Relaxed structures: La2Pt3Zn2

In La2Pt3Zn2, one Zn atom in 8 was replaced by Li, Ga or Au. All runs used one cell of 28 atoms, in which the atoms and the lattice relaxed.

La2Pt3Zn2 (P21/m), relaxed in r2SCAN:
{"group": "P2_1/m", "cell": {"a": 4.132, "b": 7.473, "c": 9.739, "beta": 102.07}, "sites": [["La", "2e", 0.0643, 0.75, 0.1265], ["La", "2e", 0.1543, 0.25, 0.3055], ["Pt", "2e", 0.2261, 0.75, 0.4519], ["Pt", "4f", 0.4316, 0.5543, 0.8669], ["Zn", "4f", 0.3042, 0.0569, 0.6099]]}

La2Pt3Zn2 (P21/m), relaxed in r2SCAN+D3(BJ)-ATM:
{"group": "P2_1/m", "cell": {"a": 4.117, "b": 7.45, "c": 9.703, "beta": 102.12}, "sites": [["La", "2e", 0.0641, 0.75, 0.1261], ["La", "2e", 0.1544, 0.25, 0.3057], ["Pt", "2e", 0.226, 0.75, 0.4513], ["Pt", "4f", 0.4318, 0.5543, 0.8669], ["Zn", "4f", 0.304, 0.0564, 0.6096]]}

La2Pt3Zn2 (P21/m), relaxed in HSE06:
{"group": "P2_1/m", "cell": {"a": 4.121, "b": 7.549, "c": 9.743, "beta": 102.05}, "sites": [["La", "2e", 0.0642, 0.75, 0.1264], ["La", "2e", 0.1542, 0.25, 0.3056], ["Pt", "2e", 0.2261, 0.75, 0.4518], ["Pt", "4f", 0.432, 0.5564, 0.8675], ["Zn", "4f", 0.3044, 0.0553, 0.6101]]}

Li substituting for Zn in La2Pt3Zn2 (P21/m), 1 in 8, relaxed in r2SCAN:
28
Lattice="8.2635 0.005 -0.0009 4.131 0.0258 7.4727 -2.0715 -9.5157 -0.0295" pbc="T T T"
Pt -0.008 -8.246 0.422
Pt 4.129 -8.249 0.401
Li 2.065 -3.736 0.408
Zn 6.195 -3.698 0.409
La 6.198 -6.58 1.844
La 2.055 -6.586 1.864
Pt 4.146 -4.287 1.861
Pt 8.248 -4.284 1.86
La 4.13 -1.202 1.857
La 8.261 -1.198 1.857
Pt 4.128 -8.234 3.301
Pt 8.258 -8.24 3.321
Zn 2.065 -3.692 3.27
Zn 6.195 -3.678 3.297
Zn 4.098 -5.796 4.147
Zn 8.286 -5.793 4.148
Pt 2.064 -1.266 4.145
Pt 6.199 -1.245 4.127
Pt 6.192 -5.23 5.534
La 2.057 -8.294 5.589
La 6.2 -8.286 5.592
Pt 2.06 -5.216 5.616
La 4.135 -2.907 5.601
La 8.258 -2.902 5.592
Zn 4.162 -5.765 7.048
Zn 8.223 -5.761 7.049
Pt 6.194 -1.193 6.989
Pt 10.329 -1.226 7.045

Li substituting for Zn in La2Pt3Zn2 (P21/m), 1 in 8, relaxed in PBEsol:
28
Lattice="8.1983 0.0053 -0.0006 4.0986 0.0284 7.3887 -2.0556 -9.4104 -0.0327" pbc="T T T"
Pt -0.008 -8.166 0.433
Pt 4.098 -8.169 0.42
Li 2.048 -3.69 0.389
Zn 6.146 -3.649 0.394
La 2.038 -6.507 1.839
La 6.152 -6.492 1.821
Pt 4.105 -4.227 1.831
Pt 8.189 -4.222 1.831
La 4.097 -1.175 1.84
La 8.195 -1.171 1.838
Pt 4.098 -8.151 3.236
Zn 2.048 -3.649 3.249
Pt 8.193 -8.157 3.257
Zn 6.145 -3.632 3.263
Zn 4.066 -5.731 4.084
Zn 8.223 -5.729 4.086
Pt 2.046 -1.241 4.126
Pt 6.149 -1.221 4.105
La 2.042 -8.21 5.525
La 6.148 -8.203 5.526
Pt 6.144 -5.178 5.469
La 4.103 -2.883 5.54
La 8.19 -2.878 5.532
Pt 2.044 -5.163 5.554
Pt 6.144 -1.175 6.897
Pt 10.247 -1.197 6.939
Zn 4.13 -5.707 6.974
Zn 8.158 -5.702 6.977

Li substituting for Zn in La2Pt3Zn2 (P21/m), 1 in 8, relaxed in HSE06:
28
Lattice="8.2518 0.0059 -0.0012 4.1248 0.0443 7.5353 -2.0696 -9.5148 -0.0527" pbc="T T T"
Pt -0.008 -8.263 0.435
Pt 4.123 -8.259 0.417
Li 2.062 -3.725 0.387
Zn 6.184 -3.691 0.388
La 6.193 -6.569 1.846
Pt 8.243 -4.268 1.849
La 2.049 -6.577 1.868
Pt 4.131 -4.274 1.852
La 4.128 -1.194 1.873
La 8.245 -1.186 1.872
Pt 4.125 -8.229 3.295
Pt 8.245 -8.23 3.321
Zn 2.061 -3.678 3.297
Zn 6.185 -3.669 3.317
Zn 4.096 -5.786 4.156
Zn 8.27 -5.778 4.158
Pt 2.061 -1.25 4.196
Pt 6.188 -1.233 4.177
La 2.054 -8.287 5.62
La 6.189 -8.271 5.624
Pt 2.056 -5.206 5.649
Pt 6.183 -5.216 5.577
La 4.127 -2.9 5.64
La 8.245 -2.89 5.627
Pt 6.182 -1.169 7.018
Zn 4.154 -5.761 7.103
Zn 8.213 -5.751 7.105
Pt 10.313 -1.195 7.07

Ga substituting for Zn in La2Pt3Zn2 (P21/m), 1 in 8, relaxed in r2SCAN:
28
Lattice="8.2486 0.0075 0.0007 4.1249 -0.0116 7.498 -2.0707 -9.5295 0.0195" pbc="T T T"
Pt 0.006 -8.264 0.384
Pt 4.125 -8.254 0.407
Ga 2.049 -3.725 0.43
Zn 6.179 -3.721 0.435
La 2.068 -6.647 1.887
La 6.194 -6.627 1.888
Pt 4.091 -4.304 1.863
Pt 8.262 -4.297 1.869
La 4.124 -1.196 1.89
La 8.233 -1.187 1.892
Zn 6.175 -3.739 3.326
Pt 4.13 -8.26 3.368
Pt 8.249 -8.255 3.363
Zn 2.054 -3.734 3.358
Zn 4.146 -5.796 4.176
Zn 8.233 -5.797 4.178
Pt 2.049 -1.272 4.157
Pt 6.176 -1.274 4.156
La 2.062 -8.325 5.638
La 6.186 -8.331 5.631
Pt 2.064 -5.219 5.622
La 4.107 -2.894 5.625
La 8.239 -2.904 5.626
Pt 6.188 -5.198 5.664
Zn 4.11 -5.83 7.074
Zn 8.269 -5.829 7.073
Pt 10.298 -1.283 7.116
Pt 6.175 -1.31 7.157

Ga substituting for Zn in La2Pt3Zn2 (P21/m), 1 in 8, relaxed in PBEsol:
28
Lattice="8.2156 0.0083 0.0005 4.1082 -0.0099 7.3909 -2.0635 -9.4151 0.0179" pbc="T T T"
Pt 0.003 -8.18 0.423
Pt 4.107 -8.168 0.436
Ga 2.042 -3.666 0.419
Zn 6.154 -3.668 0.418
Pt 4.079 -4.23 1.838
Pt 8.226 -4.227 1.842
La 2.06 -6.542 1.861
La 6.163 -6.524 1.86
La 4.109 -1.166 1.862
La 8.2 -1.159 1.864
Pt 4.112 -8.175 3.282
Pt 8.213 -8.169 3.273
Zn 2.045 -3.681 3.317
Zn 6.151 -3.678 3.288
Zn 4.126 -5.736 4.107
Zn 8.2 -5.736 4.108
Pt 2.043 -1.242 4.13
Pt 6.152 -1.24 4.144
Pt 2.054 -5.179 5.541
La 4.089 -2.883 5.542
La 8.211 -2.888 5.543
La 2.05 -8.239 5.556
La 6.161 -8.24 5.55
Pt 6.161 -5.155 5.579
Zn 4.092 -5.769 6.982
Zn 8.233 -5.765 6.98
Pt 6.152 -1.278 7.008
Pt 10.258 -1.252 6.977

Ga substituting for Zn in La2Pt3Zn2 (P21/m), 1 in 8, relaxed in HSE06:
28
Lattice="8.2296 0.0135 0.0008 4.1155 -0.0182 7.5707 -2.0729 -9.5287 0.0319" pbc="T T T"
Pt -0.002 -8.267 0.407
Pt 4.11 -8.256 0.443
Ga 2.044 -3.729 0.427
Zn 6.164 -3.712 0.432
La 2.053 -6.643 1.907
La 6.174 -6.616 1.912
Pt 4.077 -4.294 1.884
Pt 8.248 -4.282 1.891
La 4.111 -1.195 1.913
La 8.218 -1.182 1.916
Pt 4.115 -8.269 3.382
Pt 8.222 -8.264 3.375
Zn 2.049 -3.731 3.409
Zn 6.159 -3.735 3.376
Zn 4.131 -5.797 4.207
Zn 8.206 -5.798 4.208
Pt 2.043 -1.265 4.233
Pt 6.162 -1.262 4.227
La 2.052 -8.327 5.702
La 6.163 -8.334 5.692
Pt 2.052 -5.228 5.68
Pt 6.168 -5.205 5.726
La 4.103 -2.9 5.69
La 8.216 -2.914 5.691
Zn 4.093 -5.832 7.162
Zn 8.244 -5.833 7.163
Pt 6.162 -1.321 7.225
Pt 10.272 -1.276 7.164

Au substituting for Zn in La2Pt3Zn2 (P21/m), 1 in 8, relaxed in r2SCAN:
28
Lattice="8.2945 0.0086 -0.0002 4.1472 0.0033 7.476 -2.0835 -9.5598 0.0016" pbc="T T T"
Pt 4.138 -8.29 0.395
Pt 0.005 -8.203 0.447
Zn 6.217 -3.741 0.425
Au 2.064 -3.646 0.406
La 4.127 -1.231 1.843
La 8.301 -1.243 1.843
La 2.083 -6.605 1.86
La 6.206 -6.647 1.917
Pt 4.212 -4.356 1.949
Pt 8.219 -4.35 1.958
Pt 4.119 -8.303 3.327
Pt 8.316 -8.3 3.334
Zn 2.069 -3.709 3.294
Zn 6.212 -3.742 3.358
Pt 2.064 -1.273 4.142
Pt 6.216 -1.281 4.094
Zn 4.13 -5.865 4.191
Zn 8.303 -5.858 4.182
La 6.219 -8.356 5.602
La 2.067 -8.338 5.609
Pt 6.217 -5.315 5.577
Pt 2.068 -5.227 5.609
La 4.149 -2.917 5.598
La 8.28 -2.926 5.604
Pt 6.214 -1.052 6.915
Zn 4.134 -5.787 7.071
Zn 8.302 -5.832 7.053
Pt 10.362 -1.278 7.08

Au substituting for Zn in La2Pt3Zn2 (P21/m), 1 in 8, relaxed in PBEsol:
28
Lattice="8.2385 0.0077 -0.0007 4.1187 -0.0065 7.3893 -2.0685 -9.4485 0.0136" pbc="T T T"
Pt 4.111 -8.2 0.425
Zn 6.176 -3.689 0.416
Au 2.048 -3.608 0.398
Pt 0.005 -8.117 0.467
La 2.068 -6.52 1.847
La 4.096 -1.211 1.822
La 8.25 -1.22 1.824
La 6.167 -6.561 1.9
Pt 4.179 -4.297 1.928
Pt 8.167 -4.291 1.941
Pt 0.022 -8.232 3.272
Pt 4.092 -8.225 3.262
Zn 2.056 -3.664 3.27
Zn 6.169 -3.704 3.337
Zn 4.103 -5.81 4.139
Zn 8.248 -5.806 4.133
Pt 6.175 -1.262 4.071
Pt 2.049 -1.25 4.134
La 6.177 -8.279 5.545
Pt 6.176 -5.273 5.521
Pt 2.055 -5.181 5.548
La 4.121 -2.9 5.534
La 8.222 -2.912 5.541
La 2.054 -8.253 5.552
Pt 6.173 -1.054 6.829
Zn 8.245 -5.769 6.994
Zn 4.108 -5.722 7.009
Pt 10.291 -1.259 6.973

Au substituting for Zn in La2Pt3Zn2 (P21/m), 1 in 8, relaxed in r2SCAN+D3(BJ)-ATM:
28
Lattice="8.2621 0.0059 -0.0004 4.1308 0.0006 7.4524 -2.0723 -9.525 0.0034" pbc="T T T"
Pt 4.123 -8.26 0.398
Pt 0.006 -8.173 0.449
Zn 6.196 -3.731 0.421
Au 2.057 -3.636 0.403
La 4.113 -1.224 1.836
La 8.272 -1.237 1.837
La 2.075 -6.581 1.857
La 6.183 -6.625 1.911
Pt 4.197 -4.337 1.943
Pt 8.189 -4.334 1.954
Pt 4.103 -8.276 3.314
Pt 8.285 -8.275 3.321
Zn 2.063 -3.7 3.288
Zn 6.189 -3.735 3.353
Pt 2.058 -1.27 4.133
Pt 6.194 -1.281 4.081
Zn 4.114 -5.845 4.176
Zn 8.272 -5.84 4.168
La 2.06 -8.313 5.593
La 6.197 -8.334 5.585
Pt 6.194 -5.304 5.561
Pt 2.061 -5.214 5.593
La 4.134 -2.91 5.58
La 8.249 -2.921 5.586
Pt 6.192 -1.052 6.891
Zn 8.269 -5.811 7.036
Zn 4.119 -5.764 7.055
Pt 10.324 -1.277 7.054

Au substituting for Zn in La2Pt3Zn2 (P21/m), 1 in 8, relaxed in HSE06:
28
Lattice="8.2865 0.008 -0.0002 4.1432 0.0054 7.542 -2.0808 -9.5481 -0.0015" pbc="T T T"
Pt 4.134 -8.284 0.418
Zn 6.209 -3.733 0.416
Au 2.064 -3.641 0.401
Pt 0.007 -8.207 0.474
La 2.083 -6.585 1.875
La 6.2 -6.641 1.931
La 4.122 -1.234 1.857
La 8.295 -1.247 1.859
Pt 4.204 -4.341 1.964
Pt 8.215 -4.339 1.965
Pt 4.115 -8.299 3.332
Pt 8.309 -8.295 3.338
Zn 2.065 -3.696 3.331
Zn 6.209 -3.748 3.394
Pt 6.209 -1.281 4.139
Zn 4.131 -5.858 4.217
Zn 8.292 -5.849 4.206
Pt 2.063 -1.26 4.211
La 6.212 -8.344 5.65
Pt 6.213 -5.31 5.636
La 4.15 -2.918 5.648
La 2.067 -8.321 5.655
Pt 2.066 -5.222 5.655
La 8.266 -2.922 5.653
Pt 6.207 -1.046 6.948
Zn 4.13 -5.782 7.144
Zn 8.295 -5.818 7.129
Pt 10.351 -1.266 7.118
